Computed properties of Hf2IrRhCo2Ga2 (P-4m2)

This crystal was built from HfRhCoGa (F-43m) by replacing 50% of the Rh by Ir in an ordered pattern.

How was it computed?
The geometry is from r2SCAN (VASP, 500 eV cutoff) under symmetry constraints. Single-point runs followed with the hybrid HSE06 (VASP). Values from PBEsol (GPAW) follow a separate relaxation.

Computing times, on virtual CPUs of a shared Intel Xeon server
Method | k-points | One run
r2SCAN (VASP) | 8×8×6 | not given
PBEsol (GPAW) | 8×8×6 | 3.4 min on 8 CPUs
TPSS (VASP) | 8×8×6 | not given
HSE06 (VASP) | 8×8×6 | not given
One run is the wall time to compute the 8-atom cell from scratch, at fixed geometry with those k-points, plus any analysis of its bands, orbitals and charges, which differs between methods. HSE06 (VASP) takes its exact exchange from every second k-point along each axis.

r2SCAN tends to overstate a metal's moments. Optical values are for the mean permittivity over polarisations, from direct transitions, broadened by 0.1 eV or more, and lack excitons, local fields and phonons. They have a k-mesh of their own (12×12×10), which can leave them a few per cent off. Free electrons have Gaussian fillings of 0.2 eV here, and an assumed damping of 0.1 eV. In tests on known metals, the reflectance of orange or red light was typically 5 points off, but up to 30 in coloured ones such as copper and gold. HSE06 tends to make a metal's bands too wide and its moments too large, so a GGA is often nearer to measurement. The spins were started parallel, and another order may lie lower.

Where are the atoms?
The crystal is tetragonal (P-4m2). Its primitive cell in extended XYZ format, in Å:
8
Lattice="2.1786 -3.081 2.1786 2.1786 3.081 2.1786 -4.3723 0 4.3723" pbc="T T T"
Co -2.19 1.54 4.369
Co -0.004 -1.54 2.182
Ga -2.192 0 2.192
Ga -2.188 0 6.545
Ir -0.004 1.54 2.182
Rh -2.19 -1.54 4.369
Hf -4.367 0 4.367
Hf -0.013 0 4.37

What does the calculation predict?
Property | r2SCAN | HSE06 | PBEsol
Formation energy (eV/atom) | −0.732 | n/a | −0.649
Spin moment per atom (μB) | 0.25 | 0.25 | 0.23
Volume per atom (Å³) | 14.67 | n/a | 14.48
Reflectance at 589 nm (%) | 44.8 | n/a | 45.7
Refractive index at 589 nm | 4.43 | n/a | 3.62

It has no band gap in r2SCAN. It has none in HSE06 either. In VASP, PBEsol gives a refractive index at 589 nm of 3.92 (while in GPAW it gives 3.62). r2SCAN-L in the program VASP has no result, as it failed a test of convergence. The machine-learned potential SevenNet-l3i5 has no result, as it relaxes the parent to another structure.